Crystal record: Au3GeSb (P-1)

The starting structure is a calculated one from the Alexandria database (agm005753249).

How was it computed?
Structure relaxed by PBEsol in a DFT program. Also run on that structure: the hybrid HSE06.

Computing times, on virtual CPUs of a shared AMD EPYC server
Method | k-points | One run
PBEsol | 7×5×4 | 78 s on 1 CPU
r2SCAN | 7×5×4 | 77 s on 1 CPU
HSE06 | 7×5×4 | 86 s on 8 CPUs
One run is the wall time to compute the 10-atom cell from scratch, at fixed geometry with those k-points, plus any analysis of its bands, orbitals and charges, which differs between methods.

PBEsol: This metal's shear constants change too much with the k-mesh or smearing to give. HSE06 tends to make a metal's bands too wide and its moments too large, so a GGA is often nearer to measurement. The density of states is a broadened average over interpolated bands, and can be 20% or more from the value at the Fermi level itself.

Where are the atoms?
The crystal is triclinic (P-1). Its primitive cell in extended XYZ format, in Å:
10
Lattice="4.4537 0.0071 0.0068 -2.0811 6.4427 -0.0284 -0.0023 -1.9754 7.3272" pbc="T T T"
Ge 0.093 0.785 6.303
Ge 2.277 3.689 1.002
Sb 0.054 4.299 4.571
Sb 2.316 0.175 2.734
Au 0.104 0.793 1.125
Au 2.266 3.681 6.18
Au 0.079 1.391 3.852
Au 2.291 3.083 3.454
Au 0.044 4.919 0.413
Au 2.326 -0.445 6.893

What does the calculation predict?
Property | PBEsol | HSE06
Formation energy (eV/atom) | 0.026 | n/a
Volume per atom (Å³) | 21.01 | n/a
Bulk modulus (GPa) | 89 | n/a
Density of states at E_F (states/eV per atom) | 0.34 | 0.27
Highest phonon at Γ (cm⁻¹) | 190 | n/a

It has no band gap in PBEsol. It has none in HSE06 either.

What is known of its stability?
At 0 K, PBEsol finds no imaginary vibration at the zone centre. r2SCAN in a DFT program and the machine-learned potential MACE-MPA-0 relax the crystal into a higher symmetry, or very nearly so. In PBEsol it is unstable against its elements.